Relaxed structures: Cu2ZnSiTe4

In Cu2ZnSiTe4, one Si atom in 4 was replaced by V, Fe or Sn. All runs used one cell of 32 atoms, in which the atoms and the lattice relaxed.

V substituting for Si in Cu2ZnSiTe4 (I-42m), 1 in 4, spin-polarized, relaxed in r2SCAN:
{"group": "I-4m2", "cell": {"a": 8.449, "c": 23.968}, "sites": [["Cu", "16j", 0.2458, 0.248, 0.6254], ["Si", "2b", 0, 0, 0.5], ["Si", "2c", 0, 0.5, 0.25], ["Si", "2d", 0, 0.5, 0.75], ["Te", "8i", 0, 0.2434, 0.436], ["Te", "8i", 0, 0.2465, 0.9337], ["Te", "8i", 0, 0.2545, 0.6872], ["Te", "8i", 0, 0.2603, 0.1841], ["V", "2a", 0, 0, 0], ["Zn", "4e", 0, 0, 0.2469], ["Zn", "4f", 0, 0.5, 0.5035]]}

V substituting for Si in Cu2ZnSiTe4 (I-42m), 1 in 4, spin-polarized, relaxed in PBEsol (doubtful):
{"group": "I-4m2", "cell": {"a": 8.411, "c": 23.527}, "sites": [["Cu", "16j", 0.2476, 0.249, 0.6253], ["Si", "2b", 0, 0, 0.5], ["Si", "2c", 0, 0.5, 0.25], ["Si", "2d", 0, 0.5, 0.75], ["Te", "8i", 0, 0.2435, 0.9349], ["Te", "8i", 0, 0.2442, 0.4352], ["Te", "8i", 0, 0.2555, 0.6854], ["Te", "8i", 0, 0.2577, 0.184], ["V", "2a", 0, 0, 0], ["Zn", "4e", 0, 0, 0.2486], ["Zn", "4f", 0, 0.5, 0.5024]]}

V substituting for Si in Cu2ZnSiTe4 (I-42m), 1 in 4, spin-polarized, relaxed in r2SCAN+rVV10:
{"group": "I-4m2", "cell": {"a": 8.404, "c": 23.843}, "sites": [["Cu", "16j", 0.2457, 0.2478, 0.6254], ["Si", "2b", 0, 0, 0.5], ["Si", "2c", 0, 0.5, 0.25], ["Si", "2d", 0, 0.5, 0.75], ["Te", "8i", 0, 0.2439, 0.4359], ["Te", "8i", 0, 0.2468, 0.9336], ["Te", "8i", 0, 0.2538, 0.6871], ["Te", "8i", 0, 0.2599, 0.1839], ["V", "2a", 0, 0, 0], ["Zn", "4e", 0, 0, 0.2467], ["Zn", "4f", 0, 0.5, 0.5034]]}

Fe substituting for Si in Cu2ZnSiTe4 (I-42m), 1 in 4, spin-polarized, relaxed in r2SCAN:
{"group": "I-4m2", "cell": {"a": 8.446, "c": 23.841}, "sites": [["Cu", "16j", 0.2465, 0.2503, 0.6249], ["Fe", "2a", 0, 0, 0], ["Si", "2b", 0, 0, 0.5], ["Si", "2c", 0, 0.5, 0.25], ["Si", "2d", 0, 0.5, 0.75], ["Te", "8i", 0, 0.2432, 0.4359], ["Te", "8i", 0, 0.2434, 0.9348], ["Te", "8i", 0, 0.255, 0.6866], ["Te", "8i", 0, 0.2598, 0.1839], ["Zn", "4e", 0, 0, 0.2475], ["Zn", "4f", 0, 0.5, 0.5032]]}

Fe substituting for Si in Cu2ZnSiTe4 (I-42m), 1 in 4, spin-polarized, relaxed in PBEsol:
{"group": "I-4m2", "cell": {"a": 8.384, "c": 23.525}, "sites": [["Cu", "16j", 0.2473, 0.2509, 0.6246], ["Fe", "2a", 0, 0, 0], ["Si", "2b", 0, 0, 0.5], ["Si", "2c", 0, 0.5, 0.25], ["Si", "2d", 0, 0.5, 0.75], ["Te", "8i", 0, 0.2399, 0.9356], ["Te", "8i", 0, 0.2451, 0.4354], ["Te", "8i", 0, 0.2546, 0.6853], ["Te", "8i", 0, 0.2578, 0.1834], ["Zn", "4e", 0, 0, 0.2482], ["Zn", "4f", 0, 0.5, 0.5037]]}

Fe substituting for Si in Cu2ZnSiTe4 (I-42m), 1 in 4, spin-polarized, relaxed in r2SCAN+rVV10:
{"group": "I-4m2", "cell": {"a": 8.404, "c": 23.711}, "sites": [["Cu", "16j", 0.2465, 0.2501, 0.6249], ["Fe", "2a", 0, 0, 0], ["Si", "2b", 0, 0, 0.5], ["Si", "2c", 0, 0.5, 0.25], ["Si", "2d", 0, 0.5, 0.75], ["Te", "8i", 0, 0.2435, 0.9348], ["Te", "8i", 0, 0.2438, 0.4358], ["Te", "8i", 0, 0.2544, 0.6865], ["Te", "8i", 0, 0.2594, 0.1838], ["Zn", "4e", 0, 0, 0.2473], ["Zn", "4f", 0, 0.5, 0.5032]]}

Sn substituting for Si in Cu2ZnSiTe4 (I-42m), 1 in 4, relaxed in r2SCAN:
{"group": "I-4m2", "cell": {"a": 8.51, "c": 23.952}, "sites": [["Cu", "16j", 0.2451, 0.2461, 0.3733], ["Si", "2b", 0, 0, 0.5], ["Si", "2c", 0, 0.5, 0.25], ["Si", "2d", 0, 0.5, 0.75], ["Sn", "2a", 0, 0, 0], ["Te", "8i", 0, 0.2418, 0.4357], ["Te", "8i", 0, 0.2538, 0.688], ["Te", "8i", 0, 0.2586, 0.9294], ["Te", "8i", 0, 0.2616, 0.1843], ["Zn", "4e", 0, 0, 0.2462], ["Zn", "4f", 0, 0.5, 0.5009]]}

Sn substituting for Si in Cu2ZnSiTe4 (I-42m), 1 in 4, relaxed in PBEsol:
{"group": "I-4m2", "cell": {"a": 8.457, "c": 23.681}, "sites": [["Cu", "16j", 0.245, 0.2461, 0.3733], ["Si", "2b", 0, 0, 0.5], ["Si", "2c", 0, 0.5, 0.25], ["Si", "2d", 0, 0.5, 0.75], ["Sn", "2a", 0, 0, 0], ["Te", "8i", 0, 0.243, 0.435], ["Te", "8i", 0, 0.2524, 0.6875], ["Te", "8i", 0, 0.26, 0.9287], ["Te", "8i", 0, 0.2605, 0.1836], ["Zn", "4e", 0, 0, 0.246], ["Zn", "4f", 0, 0.5, 0.5007]]}

Sn substituting for Si in Cu2ZnSiTe4 (I-42m), 1 in 4, relaxed in r2SCAN+rVV10:
{"group": "I-4m2", "cell": {"a": 8.466, "c": 23.82}, "sites": [["Cu", "16j", 0.2449, 0.246, 0.3733], ["Si", "2b", 0, 0, 0.5], ["Si", "2c", 0, 0.5, 0.25], ["Si", "2d", 0, 0.5, 0.75], ["Sn", "2a", 0, 0, 0], ["Te", "8i", 0, 0.2423, 0.4356], ["Te", "8i", 0, 0.253, 0.688], ["Te", "8i", 0, 0.2591, 0.9293], ["Te", "8i", 0, 0.2612, 0.1841], ["Zn", "4e", 0, 0, 0.2459], ["Zn", "4f", 0, 0.5, 0.5008]]}
